Crystal record: Sr2Ge3Se8 (C2/m)

This crystal was modelled from Sr2Ge3O8 (C2/m) by replacing O by Se.

The geometry is from HSE06 (VASP, 520 eV cutoff) under symmetry constraints. Single-point runs followed with LAK (VASP). Values from r2SCAN (VASP) and the machine-learned potential MACE-MPA-0 follow a separate relaxation.

Computing times, on virtual CPUs of a shared Intel Xeon server
Method | k-points | One run
HSE06 (VASP) | 3×3×3 | 48 min on 16 CPUs
r2SCAN (VASP) | 5×5×6 | 3.8 min on 12 CPUs
LAK (VASP) | 5×5×6 | 8.7 min on 8 CPUs
MGGAC (VASP) | 5×5×6 | 5.7 min on 8 CPUs
MACE-MPA-0 | n/a | under 1 s on 1 CPU
One run is the wall time to compute the 13-atom cell from scratch, at fixed geometry with those k-points, plus any analysis of its bands, orbitals and charges, which differs between methods. Semilocal runs correct the energies, forces and stresses of HSE06 (VASP) for a coarse k-mesh, and a single run's time leaves them out.

A machine-learned potential finds that this structure, once disturbed, distorts and gains at least 116 meV per atom. The HSE06 k-mesh is coarse, which can put its gap about 0.05 eV off.

The crystal is monoclinic (C2/m). Its primitive cell in extended XYZ format, in Å:
13
Lattice="7.4157 -3.7987 0.0764 7.4157 3.7987 0.0764 -2.0939 0 6.1798" pbc="T T T"
Se 0.649 0 2.495
Se 12.089 0 3.838
Se 4.639 0 3.29
Se 8.098 0 3.042
Se 6.997 -2.033 5.594
Se 5.741 2.033 0.738
Se 5.741 -2.033 0.738
Se 6.997 2.033 5.594
Ge 0 0 0
Ge 6.369 -1.828 3.166
Ge 6.369 1.828 3.166
Sr 2.191 0 5.199
Sr 10.546 0 1.134

Property | Method and value
Band gap (eV) | HSE06 gives 0.55, r2SCAN gives 0.11, LAK gives 0.36
Formation energy (eV/atom) | HSE06 gives −0.684, r2SCAN gives −0.722, MACE-MPA-0 gives −0.618
Volume per atom (Å³) | HSE06 gives 26.88, r2SCAN gives 27.06, MACE-MPA-0 gives 27.39

In HSE06 the conduction edge is mainly Ge s and Se p.

At 0 K, MACE-MPA-0 finds almost no stiffness against one strain.